Relaxed structures: C6H5ClN2

Hydrostatic pressure was applied to C6H5ClN2. The atoms and the lattice relaxed at each pressure.

C6H5ClN2 (P-1), relaxed in r2SCAN+D3(BJ):
{"group": "P-1", "cell": {"a": 6.358, "b": 7.324, "c": 8.116, "alpha": 64.04, "beta": 69.87, "gamma": 75.09}, "sites": [["C", "2i", 0.2586, 0.8465, 0.7818], ["C", "2i", 0.2867, 0.8067, 0.4927], ["C", "2i", 0.3024, 0.337, 0.2282], ["C", "2i", 0.3579, 0.8197, 0.9191], ["C", "2i", 0.3853, 0.7762, 0.6379], ["C", "2i", 0.3919, 0.3176, 0.3678], ["Cl", "2i", 0.1804, 0.3157, 0.8226], ["H", "2i", 0.0879, 0.9216, 0.7873], ["H", "2i", 0.1327, 0.41, 0.219], ["H", "2i", 0.2706, 0.8663, 0.0372], ["H", "2i", 0.2923, 0.3696, 0.4811], ["H", "2i", 0.351, 0.286, 0.9863], ["N", "2i", 0.2042, 0.8403, 0.3743], ["N", "2i", 0.4291, 0.2696, 0.0901]]}

C6H5ClN2 (P-1), relaxed in rVV10:
{"group": "P-1", "cell": {"a": 6.376, "b": 7.319, "c": 8.115, "alpha": 64.27, "beta": 69.59, "gamma": 74.8}, "sites": [["C", "2i", 0.2536, 0.8493, 0.7808], ["C", "2i", 0.2831, 0.8076, 0.4897], ["C", "2i", 0.3047, 0.3377, 0.2303], ["C", "2i", 0.353, 0.8228, 0.9187], ["C", "2i", 0.3808, 0.7771, 0.6359], ["C", "2i", 0.395, 0.3184, 0.37], ["Cl", "2i", 0.1785, 0.3177, 0.8214], ["H", "2i", 0.0821, 0.9261, 0.7863], ["H", "2i", 0.1341, 0.4123, 0.2216], ["H", "2i", 0.2651, 0.8703, 0.0378], ["H", "2i", 0.2948, 0.3715, 0.4843], ["H", "2i", 0.3541, 0.2849, 0.987], ["N", "2i", 0.2027, 0.8419, 0.369], ["N", "2i", 0.4324, 0.2683, 0.091]]}

C6H5ClN2 (P-1), relaxed in r2SCAN+D3(BJ)-ATM:
{"group": "P-1", "cell": {"a": 6.371, "b": 7.353, "c": 8.13, "alpha": 64.08, "beta": 69.97, "gamma": 75.1}, "sites": [["C", "2i", 0.2602, 0.8463, 0.782], ["C", "2i", 0.2873, 0.8074, 0.4932], ["C", "2i", 0.302, 0.3374, 0.2281], ["C", "2i", 0.3599, 0.8191, 0.9189], ["C", "2i", 0.386, 0.7765, 0.6382], ["C", "2i", 0.3918, 0.3174, 0.3676], ["Cl", "2i", 0.1805, 0.3155, 0.8227], ["H", "2i", 0.0899, 0.9214, 0.7876], ["H", "2i", 0.1327, 0.4104, 0.219], ["H", "2i", 0.2734, 0.8657, 0.0368], ["H", "2i", 0.2929, 0.3691, 0.4807], ["H", "2i", 0.3494, 0.2867, 0.9866], ["N", "2i", 0.2049, 0.8412, 0.3748], ["N", "2i", 0.4278, 0.2703, 0.0903]]}

C6H5ClN2 (P-1), at 2 GPa, relaxed in r2SCAN+D3(BJ):
{"group": "P-1", "cell": {"a": 6.011, "b": 6.991, "c": 7.955, "alpha": 64.67, "beta": 69.85, "gamma": 77.82}, "sites": [["C", "2i", 0.2496, 0.8511, 0.7804], ["C", "2i", 0.2963, 0.7983, 0.489], ["C", "2i", 0.2988, 0.3295, 0.2118], ["C", "2i", 0.3401, 0.8305, 0.9254], ["C", "2i", 0.3794, 0.3181, 0.3577], ["C", "2i", 0.3905, 0.774, 0.6394], ["Cl", "2i", 0.1772, 0.3227, 0.8034], ["H", "2i", 0.0745, 0.9276, 0.7772], ["H", "2i", 0.1251, 0.4015, 0.1957], ["H", "2i", 0.2405, 0.8788, 0.0439], ["H", "2i", 0.2682, 0.3754, 0.4685], ["H", "2i", 0.3677, 0.2742, 0.9653], ["N", "2i", 0.2123, 0.8315, 0.3679], ["N", "2i", 0.4407, 0.258, 0.0753]]}

C6H5ClN2 (P-1), at 2 GPa, relaxed in rVV10:
{"group": "P-1", "cell": {"a": 6.038, "b": 7.015, "c": 7.97, "alpha": 64.79, "beta": 69.58, "gamma": 77.41}, "sites": [["C", "2i", 0.2441, 0.8542, 0.7795], ["C", "2i", 0.2944, 0.799, 0.487], ["C", "2i", 0.3027, 0.3293, 0.211], ["C", "2i", 0.3329, 0.8342, 0.9257], ["C", "2i", 0.3825, 0.3183, 0.3574], ["C", "2i", 0.3866, 0.7751, 0.6385], ["Cl", "2i", 0.1769, 0.3265, 0.801], ["H", "2i", 0.0687, 0.932, 0.7751], ["H", "2i", 0.1286, 0.4024, 0.1944], ["H", "2i", 0.2319, 0.8833, 0.0447], ["H", "2i", 0.2698, 0.3771, 0.4684], ["H", "2i", 0.3749, 0.2721, 0.9634], ["N", "2i", 0.2125, 0.8333, 0.3637], ["N", "2i", 0.4467, 0.2558, 0.074]]}

C6H5ClN2 (P-1), at 2 GPa, relaxed in r2SCAN+D3(BJ)-ATM:
{"group": "P-1", "cell": {"a": 6.021, "b": 7.014, "c": 7.961, "alpha": 64.69, "beta": 69.93, "gamma": 77.81}, "sites": [["C", "2i", 0.2502, 0.8514, 0.7802], ["C", "2i", 0.2964, 0.799, 0.4891], ["C", "2i", 0.2994, 0.33, 0.2114], ["C", "2i", 0.3408, 0.8304, 0.9252], ["C", "2i", 0.3801, 0.3182, 0.3573], ["C", "2i", 0.3904, 0.7743, 0.6395], ["Cl", "2i", 0.1769, 0.3228, 0.8035], ["H", "2i", 0.0757, 0.928, 0.777], ["H", "2i", 0.1262, 0.4022, 0.1951], ["H", "2i", 0.2417, 0.8789, 0.0435], ["H", "2i", 0.2694, 0.3755, 0.4679], ["H", "2i", 0.3674, 0.2746, 0.9654], ["N", "2i", 0.2127, 0.8321, 0.3678], ["N", "2i", 0.4405, 0.2584, 0.0752]]}

C6H5ClN2 (P-1), at 6 GPa, relaxed in r2SCAN+D3(BJ):
{"group": "P-1", "cell": {"a": 5.456, "b": 6.925, "c": 7.641, "alpha": 65.6, "beta": 69.77, "gamma": 80.33}, "sites": [["C", "2i", 0.2382, 0.8769, 0.7767], ["C", "2i", 0.3075, 0.8653, 0.9376], ["C", "2i", 0.3076, 0.3265, 0.1572], ["C", "2i", 0.3145, 0.7952, 0.489], ["C", "2i", 0.3667, 0.3251, 0.3174], ["C", "2i", 0.3987, 0.7767, 0.6518], ["Cl", "2i", 0.1672, 0.3562, 0.7558], ["H", "2i", 0.0647, 0.9651, 0.7463], ["H", "2i", 0.1347, 0.406, 0.1182], ["H", "2i", 0.1936, 0.9332, 0.0447], ["H", "2i", 0.2381, 0.4014, 0.4148], ["H", "2i", 0.4133, 0.2553, 0.9101], ["N", "2i", 0.2288, 0.8373, 0.3589], ["N", "2i", 0.4717, 0.2359, 0.0339]]}

C6H5ClN2 (P-1), at 6 GPa, relaxed in rVV10:
{"group": "P-1", "cell": {"a": 5.483, "b": 6.945, "c": 7.689, "alpha": 65.8, "beta": 69.61, "gamma": 80.34}, "sites": [["C", "2i", 0.2364, 0.8763, 0.7765], ["C", "2i", 0.3051, 0.8645, 0.9377], ["C", "2i", 0.3075, 0.3261, 0.1598], ["C", "2i", 0.3139, 0.7947, 0.4878], ["C", "2i", 0.3672, 0.3246, 0.3197], ["C", "2i", 0.3974, 0.7765, 0.6505], ["Cl", "2i", 0.168, 0.3571, 0.7553], ["H", "2i", 0.0624, 0.9644, 0.7468], ["H", "2i", 0.1337, 0.4051, 0.1222], ["H", "2i", 0.1911, 0.9322, 0.0455], ["H", "2i", 0.2377, 0.4, 0.4183], ["H", "2i", 0.4155, 0.2553, 0.9108], ["N", "2i", 0.2281, 0.8386, 0.3574], ["N", "2i", 0.4729, 0.2364, 0.0347]]}

C6H5ClN2 (P-1), at 6 GPa, relaxed in r2SCAN+D3(BJ)-ATM:
{"group": "P-1", "cell": {"a": 5.468, "b": 6.935, "c": 7.648, "alpha": 65.69, "beta": 69.77, "gamma": 80.33}, "sites": [["C", "2i", 0.2384, 0.8768, 0.7764], ["C", "2i", 0.3076, 0.8652, 0.9373], ["C", "2i", 0.3085, 0.3265, 0.1578], ["C", "2i", 0.3146, 0.7955, 0.4888], ["C", "2i", 0.3675, 0.3251, 0.3179], ["C", "2i", 0.3986, 0.7768, 0.6515], ["Cl", "2i", 0.1674, 0.3562, 0.7569], ["H", "2i", 0.0655, 0.9651, 0.7461], ["H", "2i", 0.136, 0.4058, 0.1188], ["H", "2i", 0.194, 0.9329, 0.0444], ["H", "2i", 0.2392, 0.4012, 0.4152], ["H", "2i", 0.4139, 0.2552, 0.9108], ["N", "2i", 0.229, 0.8373, 0.359], ["N", "2i", 0.4722, 0.236, 0.0344]]}
